Relaxed structures: Ti3Co3GeSi2

Biaxial strain was applied to Ti3Co3GeSi2 in the (0001) plane. Positive strain is tensile. Indices refer to the conventional cell of the ordered crystal (P-62m). The atoms and the rest of the lattice relaxed, so that the only stress is the imposed one.

Ti3Co3GeSi2 (P-62m), -1.6% biaxial strain in the (0001) plane, relaxed in PBE (GPAW):
{"group": "P-62m", "cell": {"a": 5.953, "c": 3.833}, "sites": [["Co", "3f", 0, 0.7534, 0], ["Ge", "1b", 0, 0, 0.5], ["Si", "2c", "1/3", "2/3", 0], ["Ti", "3g", 0, 0.4461, 0.5]]}

Ti3Co3GeSi2 (P-62m), -0.8% biaxial strain in the (0001) plane, relaxed in PBE (GPAW):
{"group": "P-62m", "cell": {"a": 6.002, "c": 3.804}, "sites": [["Co", "3f", 0, 0.7526, 0], ["Ge", "1b", 0, 0, 0.5], ["Si", "2c", "1/3", "2/3", 0], ["Ti", "3g", 0, 0.4435, 0.5]]}

Ti3Co3GeSi2 (P-62m), +0.8% biaxial strain in the (0001) plane, relaxed in PBE (GPAW):
{"group": "P-62m", "cell": {"a": 6.099, "c": 3.746}, "sites": [["Co", "3f", 0, 0.7508, 0], ["Ge", "1b", 0, 0, 0.5], ["Si", "2c", "1/3", "2/3", 0], ["Ti", "3g", 0, 0.4387, 0.5]]}

Ti3Co3GeSi2 (P-62m), +1.6% biaxial strain in the (0001) plane, relaxed in PBE (GPAW):
{"group": "P-62m", "cell": {"a": 6.147, "c": 3.716}, "sites": [["Co", "3f", 0, 0.7497, 0], ["Ge", "1b", 0, 0, 0.5], ["Si", "2c", "1/3", "2/3", 0], ["Ti", "3g", 0, 0.4364, 0.5]]}

Ti3Co3GeSi2 (P-62m), +1.6% biaxial strain in the (0001) plane, other dimensions held, relaxed in PBE (GPAW):
{"group": "P-62m", "cell": {"a": 6.147, "c": 3.775}, "sites": [["Co", "3f", 0, 0.7503, 0], ["Ge", "1b", 0, 0, 0.5], ["Si", "2c", "1/3", "2/3", 0], ["Ti", "3g", 0, 0.4394, 0.5]]}
